Crystal record: Ta4Cu3PtAl8 (Immm)

This crystal was derived from TaNiAl2 (I4/mmm; itself made from TaAl3 by substitution) by replacing Ni by Ti, then replacing Ti by Cu, then replacing 25% of the Cu by Pt in an ordered pattern.

PBE: plane-wave DFT (VASP), gave the structure
PET-OMat-S: machine-learned potential, relaxed for itself

Computing times, on virtual CPUs of a shared server
Method | k-points | One run
PBE (VASP) | 6×6×6 | 3.3 min on 8 CPUs
PET-OMat-S | n/a | under 1 s on 1 CPU
One run is the wall time to compute the 16-atom cell from scratch, at fixed geometry with those k-points, plus any analysis of its bands, orbitals and charges, which differs between methods.

A machine-learned potential finds that this structure, once disturbed, distorts and gains at least 44 meV per atom. The density of states is a broadened average over interpolated bands, and can be 20% or more from the value at the Fermi level itself.

Property | PBE | PET-OMat-S
Formation energy (eV/atom) | −0.080 | −0.090
Volume per atom (Å³) | 15.73 | 15.68
Density of states within 0.4 eV of E_F (states/eV per atom) | 0.93 | n/a

It has no band gap in PBE.

At 0 K, PET-OMat-S finds it unstable, with imaginary vibration at the zone centre (down to 86i cm⁻¹).

data_Ta4Cu3PtAl8
_symmetry_space_group_name_H-M 'Immm'
_symmetry_Int_Tables_number 71
_cell_length_a 5.426
_cell_length_b 8.537
_cell_length_c 10.869
_cell_angle_alpha 90
_cell_angle_beta 90
_cell_angle_gamma 90
loop_
_atom_site_label
_atom_site_fract_x
_atom_site_fract_y
_atom_site_fract_z
Al1 0.2504 0.252 0.1248
Pt1 0.5 0 0
Cu1 0 0 0.2499
Cu2 0 0.5 0
Ta1 0 0 0
Ta2 0 0.5 0.2472
Ta3 0 0 0.5